CsRbLi4Bi2 (Pmm2)

CsRbLi4Bi2 was modelled from CsRbLi4Sb2 (Pmm2) by replacing Sb by Bi.

Method
HSE06: hybrid DFT (our DFT code), gave the structure
r2SCAN: meta-GGA DFT (our DFT code), relaxed for itself
mBJ: DFT with a model potential (VASP), at the HSE06 geometry
TASK: meta-GGA DFT (VASP), at the HSE06 geometry

Computing times, on virtual CPUs of a shared AMD EPYC server
Method | k-points | One run
HSE06 (our DFT code) | 5×3×4 | 82 s on 2 CPUs
HSE06 (VASP) | 3×2×3 | not given
r2SCAN (our DFT code) | 5×3×4 | 44 s on 1 CPU
mBJ (VASP) | 5×3×4 | not given
TASK (VASP) | 5×3×4 | not given
sX-LDA (VASP) | 3×2×2 | not given
One run is the wall time to compute the 8-atom cell from scratch, at fixed geometry with those k-points, plus any analysis of its bands, orbitals and charges, which differs between methods. Semilocal runs correct the energies, forces and stresses of HSE06 (VASP) for a coarse k-mesh, and a single run's time leaves them out.

Spin-orbit coupling is left out of the properties listed below, though the crystal holds Bi. TASK is a meta-GGA for band gaps, whose exchange depends strongly on the kinetic energy density, with LDA correlation.

Properties
Property | HSE06 | r2SCAN | mBJ | TASK
Band gap (eV) | 0.75 | 0.68 | 1.24 | 2.07
Formation energy (eV/atom) | −0.576 | −0.615 | n/a | n/a
Volume per atom (Å³) | 32.47 | 32.66 | n/a | n/a
Harmonic-mean electron mass (m_e) | n/a | 0.166 | 0.228 | 0.261

In HSE06 the gap is direct; the valence edge is mainly Bi p. Local-orbital LDA in the program SIESTA disagrees on the volume per atom, giving 29.94 Å³.

Stability
At 0 K, PBEsol in the program VASP finds no imaginary vibration at the zone centre.

Structure
The crystal is orthorhombic, Pmm2 (No. 25), with a = 4.887 Å, b = 7.563 Å, c = 7.027 Å. Its sites are Li 2g (0, 0.189, 0.522), 2h (1/2, 0.312, 0.688); Rb 1d (1/2, 1/2, 0.209); Bi 1b (0, 1/2, 0.756), 1c (1/2, 0, 0.458); Cs 1a (0, 0, 0.002).